Relaxed structures: H2Sb2ZrO6

In H2Sb2ZrO6, every Zr atom was replaced by Ti or Hf. Each began in the structure of H2Sb2ZrO6, and the atoms and the lattice relaxed within its symmetry.

H2Sb2TiO6 (P-3m1), held on the lattice of H2Sb2ZrO6, relaxed in PBE+D3(BJ) (GPAW):
{"group": "P-3m1", "cell": {"a": 5.991, "c": 5.383}, "sites": [["H", "2d", "1/3", "2/3", 0.6106], ["O", "6i", 0.1576, 0.3152, 0.2073], ["Sb", "2d", "1/3", "2/3", 0.295], ["Ti", "1a", 0, 0, 0]]}
